Relaxed structures: PdPt2NiGe2

Hydrostatic pressure was applied to PdPt2NiGe2. The atoms and the lattice relaxed at each pressure.

PdPt2NiGe2 (P3m1), relaxed in LDA (VASP):
{"group": "P3m1", "cell": {"a": 3.988, "c": 6.325}, "sites": [["Ge", "1a", 0, 0, 0.8366], ["Ge", "1c", "2/3", "1/3", 0.2957], ["Ni", "1a", 0, 0, 0.2177], ["Pd", "1b", "1/3", "2/3", 0.994], ["Pt", "1b", "1/3", "2/3", 0.4511], ["Pt", "1c", "2/3", "1/3", 0.7049]]}

PdPt2NiGe2 (P3m1), relaxed in N12 (VASP):
{"group": "P3m1", "cell": {"a": 4.044, "c": 6.155}, "sites": [["Ge", "1a", 0, 0, 0.8268], ["Ge", "1c", "2/3", "1/3", 0.2887], ["Ni", "1a", 0, 0, 0.2239], ["Pd", "1b", "1/3", "2/3", 0.9927], ["Pt", "1b", "1/3", "2/3", 0.4574], ["Pt", "1c", "2/3", "1/3", 0.7104]]}

PdPt2NiGe2 (P3m1), at 1.5 GPa, relaxed in r2SCAN (VASP):
{"group": "P3m1", "cell": {"a": 4.001, "c": 6.465}, "sites": [["Ge", "1a", 0, 0, 0.8373], ["Ge", "1c", "2/3", "1/3", 0.3031], ["Ni", "1a", 0, 0, 0.2145], ["Pd", "1b", "1/3", "2/3", 0.9933], ["Pt", "1b", "1/3", "2/3", 0.4484], ["Pt", "1c", "2/3", "1/3", 0.7033]]}

PdPt2NiGe2 (P3m1), at 1.5 GPa, relaxed in PBEsol (Quantum ESPRESSO):
{"group": "P3m1", "cell": {"a": 4.004, "c": 6.293}, "sites": [["Ge", "1a", 0, 0, 0.8335], ["Ge", "1c", "2/3", "1/3", 0.2956], ["Ni", "1a", 0, 0, 0.2192], ["Pd", "1b", "1/3", "2/3", 0.9933], ["Pt", "1b", "1/3", "2/3", 0.4526], ["Pt", "1c", "2/3", "1/3", 0.7058]]}

PdPt2NiGe2 (P3m1), at 1.5 GPa, relaxed in LDA (VASP):
{"group": "P3m1", "cell": {"a": 3.982, "c": 6.29}, "sites": [["Ge", "1a", 0, 0, 0.8359], ["Ge", "1c", "2/3", "1/3", 0.2943], ["Ni", "1a", 0, 0, 0.2184], ["Pd", "1b", "1/3", "2/3", 0.9942], ["Pt", "1b", "1/3", "2/3", 0.4519], ["Pt", "1c", "2/3", "1/3", 0.7053]]}

PdPt2NiGe2 (P3m1), at 1.5 GPa, relaxed in N12 (VASP):
{"group": "P3m1", "cell": {"a": 4.039, "c": 6.117}, "sites": [["Ge", "1a", 0, 0, 0.8259], ["Ge", "1c", "2/3", "1/3", 0.2873], ["Ni", "1a", 0, 0, 0.2248], ["Pd", "1b", "1/3", "2/3", 0.9929], ["Pt", "1b", "1/3", "2/3", 0.4582], ["Pt", "1c", "2/3", "1/3", 0.7109]]}

PdPt2NiGe2 (P3m1), at 3 GPa, relaxed in r2SCAN (VASP):
{"group": "P3m1", "cell": {"a": 3.995, "c": 6.428}, "sites": [["Ge", "1a", 0, 0, 0.8369], ["Ge", "1c", "2/3", "1/3", 0.3015], ["Ni", "1a", 0, 0, 0.2151], ["Pd", "1b", "1/3", "2/3", 0.9936], ["Pt", "1b", "1/3", "2/3", 0.4492], ["Pt", "1c", "2/3", "1/3", 0.7036]]}

PdPt2NiGe2 (P3m1), at 3 GPa, relaxed in PBEsol (Quantum ESPRESSO):
{"group": "P3m1", "cell": {"a": 3.998, "c": 6.26}, "sites": [["Ge", "1a", 0, 0, 0.8328], ["Ge", "1c", "2/3", "1/3", 0.2943], ["Ni", "1a", 0, 0, 0.2198], ["Pd", "1b", "1/3", "2/3", 0.9935], ["Pt", "1b", "1/3", "2/3", 0.4534], ["Pt", "1c", "2/3", "1/3", 0.7063]]}

PdPt2NiGe2 (P3m1), at 3 GPa, relaxed in LDA (VASP):
{"group": "P3m1", "cell": {"a": 3.977, "c": 6.256}, "sites": [["Ge", "1a", 0, 0, 0.8353], ["Ge", "1c", "2/3", "1/3", 0.2929], ["Ni", "1a", 0, 0, 0.219], ["Pd", "1b", "1/3", "2/3", 0.9944], ["Pt", "1b", "1/3", "2/3", 0.4526], ["Pt", "1c", "2/3", "1/3", 0.7057]]}

PdPt2NiGe2 (P3m1), at 3 GPa, relaxed in N12 (VASP):
{"group": "P3m1", "cell": {"a": 4.034, "c": 6.083}, "sites": [["Ge", "1a", 0, 0, 0.8251], ["Ge", "1c", "2/3", "1/3", 0.286], ["Ni", "1a", 0, 0, 0.2254], ["Pd", "1b", "1/3", "2/3", 0.9932], ["Pt", "1b", "1/3", "2/3", 0.459], ["Pt", "1c", "2/3", "1/3", 0.7114]]}

PdPt2NiGe2 (P3m1), at 4.5 GPa, relaxed in r2SCAN (VASP):
{"group": "P3m1", "cell": {"a": 3.989, "c": 6.394}, "sites": [["Ge", "1a", 0, 0, 0.8363], ["Ge", "1c", "2/3", "1/3", 0.3002], ["Ni", "1a", 0, 0, 0.2157], ["Pd", "1b", "1/3", "2/3", 0.9939], ["Pt", "1b", "1/3", "2/3", 0.4499], ["Pt", "1c", "2/3", "1/3", 0.7039]]}

PdPt2NiGe2 (P3m1), at 4.5 GPa, relaxed in PBEsol (Quantum ESPRESSO):
{"group": "P3m1", "cell": {"a": 3.993, "c": 6.225}, "sites": [["Ge", "1a", 0, 0, 0.8321], ["Ge", "1c", "2/3", "1/3", 0.2929], ["Ni", "1a", 0, 0, 0.2204], ["Pd", "1b", "1/3", "2/3", 0.9937], ["Pt", "1b", "1/3", "2/3", 0.4542], ["Pt", "1c", "2/3", "1/3", 0.7068]]}

PdPt2NiGe2 (P3m1), at 4.5 GPa, relaxed in LDA (VASP):
{"group": "P3m1", "cell": {"a": 3.972, "c": 6.224}, "sites": [["Ge", "1a", 0, 0, 0.8347], ["Ge", "1c", "2/3", "1/3", 0.2917], ["Ni", "1a", 0, 0, 0.2196], ["Pd", "1b", "1/3", "2/3", 0.9946], ["Pt", "1b", "1/3", "2/3", 0.4533], ["Pt", "1c", "2/3", "1/3", 0.7061]]}

PdPt2NiGe2 (P3m1), at 4.5 GPa, relaxed in N12 (VASP):
{"group": "P3m1", "cell": {"a": 4.029, "c": 6.05}, "sites": [["Ge", "1a", 0, 0, 0.8242], ["Ge", "1c", "2/3", "1/3", 0.2849], ["Ni", "1a", 0, 0, 0.2259], ["Pd", "1b", "1/3", "2/3", 0.9933], ["Pt", "1b", "1/3", "2/3", 0.4597], ["Pt", "1c", "2/3", "1/3", 0.7119]]}
